SnPAs2 (R3m)

This crystal was built from SnSbAs2 (R3m) by replacing Sb by P.

How was it computed?
rVV10: plane-wave DFT (our DFT code), gave the structure
HSE06: hybrid DFT (our DFT code), at the rVV10 geometry
r2SCAN+rVV10: meta-GGA DFT (our DFT code), relaxed for itself
HISS: hybrid DFT (our DFT code), at the rVV10 geometry

Computing times, on virtual CPUs of a shared AMD EPYC server
Method | k-points | One run
rVV10 (our DFT code) | 11×11×11 | 38 s on 1 CPU
r2SCAN+rVV10 (our DFT code) | 11×11×11 | 39 s on 1 CPU
HSE06 (our DFT code) | 9×9×9 | 66 s on 6 CPUs
HISS (our DFT code) | 9×9×9 | 71 s on 6 CPUs
RPA@r2SCAN (VASP) | n/a | not given
One run is the wall time to compute the 4-atom cell from scratch, at fixed geometry with those k-points, plus any analysis of its bands, orbitals and charges, which differs between methods. The RPA's time for a cell covers about twenty starts of its program, on the primitive cell and several k-meshes, which count as one run.

The formation energy's elemental references include orthorhombic P. HSE06 tends to make a metal's bands too wide and its moments too large, so a GGA is often nearer to measurement. HISS tends to make a metal's bands too wide and its moments too large, so a GGA is often nearer to measurement. HISS is a doubly range-separated hybrid on PBE, with exact exchange only at middle range. The density of states is a broadened average over interpolated bands, and can be 20% or more from the value at the Fermi level itself. The geometry comes from the rVV10 functional, which tends to make lattice constants too large, by up to about 3%.

What does the calculation predict?
Formation energy (eV/atom): rVV10 gives 0.151, r2SCAN+rVV10 gives 0.177
Volume per atom (Å³): rVV10 gives 24.46, r2SCAN+rVV10 gives 22.77
Bulk modulus (GPa): rVV10 gives 36, r2SCAN+rVV10 gives 36
Density of states at E_F (states/eV per atom): rVV10 gives 0.39, HSE06 gives 0.30, r2SCAN+rVV10 gives 0.34, HISS gives 0.29
Shear modulus (GPa): rVV10 gives 12, r2SCAN+rVV10 gives 14
Highest phonon at Γ (cm⁻¹): rVV10 gives 340, r2SCAN+rVV10 gives 357

It has no band gap in rVV10, and the states at the Fermi level are mainly As p and Sn p. It has none in HSE06 or HISS either. LDA in the program VASP has no result, as it relaxes the crystal to another structure. Local-orbital LDA in the program CP2K has no result, as it relaxes the crystal to another structure.

What is known of its stability?
At 0 K, rVV10 finds no imaginary vibration at the zone centre. In rVV10 it is unstable against its elements. The RPA's numerical error is about 5 meV per atom in a crystal with a clear gap and 15 in one without, or at times three times that, so it doesn't resolve smaller differences. In RPA@r2SCAN (VASP), at the rVV10 geometry and so with some strain energy, this crystal's formation energy from the elements is 0.196 eV/atom.

Where are the atoms?
The crystal is trigonal, R3m (No. 160, hexagonal axes), with a = 3.691 Å, c = 24.879 Å. Its sites are As 3a (0, 0, 0.4218), 3a (0, 0, 0.2394); Sn 3a (0, 0, 0.9760); P 3a (0, 0, 0.8063).